Orthorhombic Mg5Cd3S8 from first principles

Mg5Cd3S8 was modelled from Mg5Cd3S8 (P-4; itself made from Cd3ZnS4 by substitution) by rearranging the Mg and Cd atoms into a pattern of space group Cmm2.

How was it computed?
PBEsol: plane-wave DFT (VASP), gave the structure
HSE06: hybrid DFT (VASP), at the PBEsol geometry
PET-MAD-S 1.6: machine-learned potential, relaxed for itself

Computing times, on virtual CPUs of a shared server
Method | k-points | One run
PBEsol (VASP) | 4×4×2 | 3.2 min on 2 CPUs
TPSS (VASP) | 4×4×2 | 11 min on 2 CPUs
HSE06 (VASP) | 2×2×1 | 7.3 min on 1 CPU
PET-MAD-S 1.6 | n/a | under 1 s on 1 CPU
One run is the wall time to compute the 16-atom cell from scratch, at fixed geometry with those k-points, plus any analysis of its bands, orbitals and charges, which differs between methods.

The formation energy's elemental references include the S8 molecule.

Where are the atoms?
The crystal is orthorhombic, Cmm2 (No. 35), with a = 8.096 Å, b = 8.097 Å, c = 11.395 Å. Its sites are Mg 2a (0, 0, 0.9957), 4c (1/4, 1/4, 0.7475), 2a (0, 0, 0.5050), 2b (0, 1/2, 0.5046); Cd 4c (1/4, 1/4, 0.2527), 2b (0, 1/2, 0.9941); S 4d (0.251, 0, 0.6262), 4e (0, 0.243, 0.8682), 4d (0.245, 0, 0.1210), 4e (0, 0.250, 0.3846). Mg has 4 S at 2.44 to 2.45 Å; Cd has 4 S at 2.52 to 2.53 Å.

What does the calculation predict?
Property | Method and value
Band gap (eV) | PBEsol gives 2.23, HSE06 gives 3.45
Formation energy (eV/atom) | PBEsol gives −1.115, PET-MAD-S 1.6 gives −1.359
Volume per atom (Å³) | PBEsol gives 23.34, PET-MAD-S 1.6 gives 23.65
Bulk modulus (GPa) | PET-MAD-S 1.6 gives 59
Harmonic-mean electron mass (m_e) | PBEsol gives 0.219
Harmonic-mean hole mass (m_e) | PBEsol gives 0.58

In PBEsol the gap is direct; the valence edge is mainly S p; the conduction edge is mainly S s and Cd s.

What is known of its stability?
At 0 K, PET-MAD-S 1.6 finds no imaginary vibration in a supercell of 64 atoms.